Relaxed structures: WGe2

Films of WGe2 were cut with (001), (100), (110) or (101) faces. Each has the bulk's composition, and bare surfaces. The in-plane lattice was held at the bulk's, and all atoms relaxed.

The (100) surface of WGe2 (I4/mmm), 10.0 Å film, relaxed in PBE (GPAW):
18
Lattice="3.3416 0 0 0 8.2876 0 0 0 21.3576" pbc="T T F"
Ge 1.671 1.473 6.432
Ge 1.671 6.814 6.432
W 1.671 4.144 6.767
W 0 0 8.175
Ge 0 2.739 8.155
Ge 0 5.548 8.155
Ge 1.671 1.355 9.821
Ge 1.671 6.933 9.821
W 1.671 4.144 9.874
W 0 0 11.483
Ge 0 2.789 11.536
Ge 0 5.499 11.536
Ge 1.671 1.405 13.202
W 1.671 4.144 13.182
Ge 1.671 6.883 13.202
W 0 0 14.591
Ge 0 2.67 14.926
Ge 0 5.617 14.926

The (110) surface of WGe2 (I4/mmm), 9.5 Å film, relaxed in PBE (GPAW):
12
Lattice="4.7257 0 0 -2.3629 4.1438 0 0 0 20.0917" pbc="T T F"
Ge 0 1.288 6.363
Ge 2.363 2.856 6.363
W 2.363 0 6.673
Ge 2.363 1.38 8.832
Ge 0 2.764 8.832
W 0 0 8.931
W 2.363 0 11.16
Ge 0 1.38 11.26
Ge 2.363 2.764 11.26
W 0 0 13.419
Ge 2.363 1.288 13.729
Ge 0 2.856 13.729

The (101) surface of WGe2 (I4/mmm), 9.3 Å film, relaxed in PBE (GPAW):
9
Lattice="3.3416 0 0 -1.6708 4.468 0 0 0 21.2952" pbc="T T F"
Ge 1.671 0.534 6.526
W 1.671 3.186 7.685
Ge 0 1.323 8.504
Ge 0 3.849 9.615
W 1.671 1.973 10.648
Ge 0 0.098 11.68
Ge 0 2.624 12.791
W 1.671 0.761 13.61
Ge 1.671 3.412 14.769
